Relaxed structures: Y2TaNbO8

One point defect at a time was put into Y2TaNbO8: O vacancy (site 3 of 4); O vacancy (site 4 of 4); Ta interstitial. The perfect cell has 24 atoms. Its lattice was held, and the atoms relaxed.

A neutral O vacancy (site 3 of 4) in Y2TaNbO8 (P2), 24-atom cell, relaxed in PBE (VASP):
23
Lattice="-4.589 0 -5.2772 5.1427 5.5076 -0.0305 5.1427 -5.5076 -0.0305" pbc="T T T"
Nb 3.16 1.6 -5.281
Nb -1.995 1.665 -5.289
O 4.308 0.376 -4.47
O -0.791 0.467 -4.496
O 1.778 -3.025 -4.081
O 1.791 2.433 -4.054
O -0.945 -2.44 -3.873
O 4.171 -2.415 -3.931
O 6.825 -0.424 -3.52
Ta 2.765 -1.612 -2.774
Y 5.429 1.299 -2.682
Ta 2.846 3.835 -2.671
Y 0.251 1.346 -2.626
O 3.965 -0.456 -1.899
O -1.091 -0.462 -1.833
O 1.539 -2.364 -1.477
O 6.651 -2.392 -1.441
O 3.909 2.409 -1.279
O 3.972 -3.192 -1.137
O 1.406 0.475 -0.84
O 6.499 0.472 -0.829
Y 5.093 -1.327 -0.071
Y 5.168 4.194 -0.035

A neutral O vacancy (site 4 of 4) in Y2TaNbO8 (P2), 24-atom cell, relaxed in PBE (VASP):
23
Lattice="-4.589 0 -5.2772 5.1427 5.5076 -0.0305 5.1427 -5.5076 -0.0305" pbc="T T T"
Nb 3.13 1.641 -5.319
Nb -1.932 1.576 -5.191
O 4.3 0.43 -4.503
O 1.824 -3.084 -4.058
O 1.807 2.447 -4.085
O 4.22 -2.49 -3.894
O -0.931 -2.429 -3.893
O 6.847 -0.355 -3.57
O 1.638 -0.457 -3.477
Ta 2.829 -1.696 -2.67
Y 5.398 1.31 -2.678
Ta 2.821 3.877 -2.711
Y 0.328 1.317 -2.617
O -1.086 -0.459 -1.839
O 4 -0.457 -1.817
O 6.545 -2.299 -1.601
O 1.477 -2.406 -1.422
O 3.878 -3.111 -1.279
O 3.836 2.384 -1.223
O 1.432 0.467 -0.779
O 6.503 0.474 -0.839
Y 5.176 -1.356 -0.054
Y 5.136 4.203 -0.035

A neutral Ta interstitial in Y2TaNbO8 (P2), 24-atom cell, spin-polarized, relaxed in PBE (VASP):
25
Lattice="-4.589 0 -5.2772 5.1427 5.5076 -0.0305 5.1427 -5.5076 -0.0305" pbc="T T T"
Y 0.833 -1.281 -5.256
O -0.671 0.519 -4.462
O 4.265 0.432 -4.436
O -0.871 -2.333 -4.074
O 1.894 2.295 -3.957
O 1.796 -3.136 -3.928
O 4.215 -2.405 -3.929
O 1.665 4.974 -3.686
O 1.709 -0.442 -3.397
Y 5.42 1.2 -2.684
Y 0.277 1.332 -2.654
Ta 2.892 3.748 -2.693
Ta 2.805 -1.76 -2.645
O -1.156 -0.442 -1.911
O 4.031 -0.533 -1.653
O 3.803 -3.212 -1.381
O 6.624 -2.405 -1.439
O 3.901 2.372 -1.41
O 1.425 -2.333 -1.234
O 6.574 0.432 -0.932
O 1.225 0.519 -0.846
Y 4.863 4.227 -0.082
Ta 2.571 -0.828 -0.015
Nb 7.714 1.649 -0.046
Nb 2.571 1.752 -0.015
